Relaxed structures: Cs2LiAlCl6

Biaxial strain was applied to Cs2LiAlCl6 in the (111) plane. Positive strain is tensile. The atoms and the rest of the lattice relaxed, so that the only stress is the imposed one.

Cs2LiAlCl6 (Fm-3m), relaxed in vdW-DF-cx (SIESTA):
{"group": "Fm-3m", "cell": {"a": 9.943}, "sites": [["Al", "4b", 0, 0, 0.5], ["Cl", "24e", 0, 0, 0.2621], ["Cs", "8c", 0.25, 0.25, 0.25], ["Li", "4a", 0, 0, 0]]}

Cs2LiAlCl6 (Fm-3m), +0.75% biaxial strain in the (111) plane, relaxed in HSE06 (our DFT code):
{"group": "R-3m", "cell": {"a": 7.234, "c": 17.527}, "sites": [["Al", "3b", 0, 0, 0.5], ["Cl", "18h", 0.0261, 0.513, 0.2441], ["Cs", "6c", 0, 0, 0.2496], ["Li", "3a", 0, 0, 0]]}

Cs2LiAlCl6 (Fm-3m), +0.75% biaxial strain in the (111) plane, relaxed in PBEsol (our DFT code):
{"group": "R-3m", "cell": {"a": 7.106, "c": 17.212}, "sites": [["Al", "3b", 0, 0, 0.5], ["Cl", "18h", 0.0216, 0.5108, 0.2452], ["Cs", "6c", 0, 0, 0.2495], ["Li", "3a", 0, 0, 0]]}

Cs2LiAlCl6 (Fm-3m), +0.75% biaxial strain in the (111) plane, relaxed in r2SCAN (our DFT code):
{"group": "R-3m", "cell": {"a": 7.193, "c": 17.43}, "sites": [["Al", "3b", 0, 0, 0.5], ["Cl", "18h", 0.0239, 0.512, 0.2446], ["Cs", "6c", 0, 0, 0.2495], ["Li", "3a", 0, 0, 0]]}

Cs2LiAlCl6 (Fm-3m), +0.75% biaxial strain in the (111) plane, relaxed in vdW-DF-cx (SIESTA):
{"group": "R-3m", "cell": {"a": 7.085, "c": 17.156}, "sites": [["Al", "3b", 0, 0, 0.5], ["Cl", "18h", 0.0177, 0.5088, 0.2462], ["Cs", "6c", 0, 0, 0.2495], ["Li", "3a", 0, 0, 0]]}

Cs2LiAlCl6 (Fm-3m), +1.5% biaxial strain in the (111) plane, relaxed in HSE06 (our DFT code):
{"group": "R-3m", "cell": {"a": 7.287, "c": 17.471}, "sites": [["Al", "3b", 0, 0, 0.5], ["Cl", "18h", 0.0277, 0.5139, 0.2443], ["Cs", "6c", 0, 0, 0.2492], ["Li", "3a", 0, 0, 0]]}

Cs2LiAlCl6 (Fm-3m), +1.5% biaxial strain in the (111) plane, relaxed in PBEsol (our DFT code):
{"group": "R-3m", "cell": {"a": 7.159, "c": 17.151}, "sites": [["Al", "3b", 0, 0, 0.5], ["Cl", "18h", 0.0232, 0.5116, 0.2455], ["Cs", "6c", 0, 0, 0.2491], ["Li", "3a", 0, 0, 0]]}

Cs2LiAlCl6 (Fm-3m), +1.5% biaxial strain in the (111) plane, relaxed in r2SCAN (our DFT code):
{"group": "R-3m", "cell": {"a": 7.247, "c": 17.372}, "sites": [["Al", "3b", 0, 0, 0.5], ["Cl", "18h", 0.0256, 0.5128, 0.2448], ["Cs", "6c", 0, 0, 0.2491], ["Li", "3a", 0, 0, 0]]}

Cs2LiAlCl6 (Fm-3m), +1.5% biaxial strain in the (111) plane, relaxed in vdW-DF-cx (SIESTA):
{"group": "R-3m", "cell": {"a": 7.137, "c": 17.088}, "sites": [["Al", "3b", 0, 0, 0.5], ["Cl", "18h", 0.0192, 0.5096, 0.2465], ["Cs", "6c", 0, 0, 0.249], ["Li", "3a", 0, 0, 0]]}

Cs2LiAlCl6 (Fm-3m), +2.25% biaxial strain in the (111) plane, relaxed in HSE06 (our DFT code):
{"group": "R-3m", "cell": {"a": 7.341, "c": 17.416}, "sites": [["Al", "3b", 0, 0, 0.5], ["Cl", "18h", 0.0294, 0.5147, 0.2444], ["Cs", "6c", 0, 0, 0.2488], ["Li", "3a", 0, 0, 0]]}

Cs2LiAlCl6 (Fm-3m), +2.25% biaxial strain in the (111) plane, relaxed in PBEsol (our DFT code):
{"group": "R-3m", "cell": {"a": 7.211, "c": 17.09}, "sites": [["Al", "3b", 0, 0, 0.5], ["Cl", "18h", 0.0249, 0.5124, 0.2457], ["Cs", "6c", 0, 0, 0.2487], ["Li", "3a", 0, 0, 0]]}

Cs2LiAlCl6 (Fm-3m), +2.25% biaxial strain in the (111) plane, relaxed in r2SCAN (our DFT code):
{"group": "R-3m", "cell": {"a": 7.3, "c": 17.316}, "sites": [["Al", "3b", 0, 0, 0.5], ["Cl", "18h", 0.0273, 0.5136, 0.245], ["Cs", "6c", 0, 0, 0.2487], ["Li", "3a", 0, 0, 0]]}

Cs2LiAlCl6 (Fm-3m), +2.25% biaxial strain in the (111) plane, relaxed in vdW-DF-cx (SIESTA):
{"group": "R-3m", "cell": {"a": 7.19, "c": 17.021}, "sites": [["Al", "3b", 0, 0, 0.5], ["Cl", "18h", 0.0207, 0.5104, 0.2467], ["Cs", "6c", 0, 0, 0.2486], ["Li", "3a", 0, 0, 0]]}

Cs2LiAlCl6 (Fm-3m), +2.25% biaxial strain in the (111) plane, other dimensions held, relaxed in HSE06 (our DFT code):
{"group": "R-3m", "cell": {"a": 7.341, "c": 17.587}, "sites": [["Al", "3b", 0, 0, 0.5], ["Cl", "18h", 0.0294, 0.5147, 0.2439], ["Cs", "6c", 0, 0, 0.2493], ["Li", "3a", 0, 0, 0]]}

Cs2LiAlCl6 (Fm-3m), +2.25% biaxial strain in the (111) plane, other dimensions held, relaxed in PBEsol (our DFT code):
{"group": "R-3m", "cell": {"a": 7.211, "c": 17.276}, "sites": [["Al", "3b", 0, 0, 0.5], ["Cl", "18h", 0.0248, 0.5124, 0.2451], ["Cs", "6c", 0, 0, 0.2492], ["Li", "3a", 0, 0, 0]]}

Cs2LiAlCl6 (Fm-3m), +2.25% biaxial strain in the (111) plane, other dimensions held, relaxed in r2SCAN (our DFT code):
{"group": "R-3m", "cell": {"a": 7.3, "c": 17.489}, "sites": [["Al", "3b", 0, 0, 0.5], ["Cl", "18h", 0.0273, 0.5136, 0.2445], ["Cs", "6c", 0, 0, 0.2491], ["Li", "3a", 0, 0, 0]]}

Cs2LiAlCl6 (Fm-3m), +2.25% biaxial strain in the (111) plane, other dimensions held, relaxed in vdW-DF-cx (SIESTA):
{"group": "R-3m", "cell": {"a": 7.19, "c": 17.225}, "sites": [["Al", "3b", 0, 0, 0.5], ["Cl", "18h", 0.0206, 0.5103, 0.2461], ["Cs", "6c", 0, 0, 0.2492], ["Li", "3a", 0, 0, 0]]}
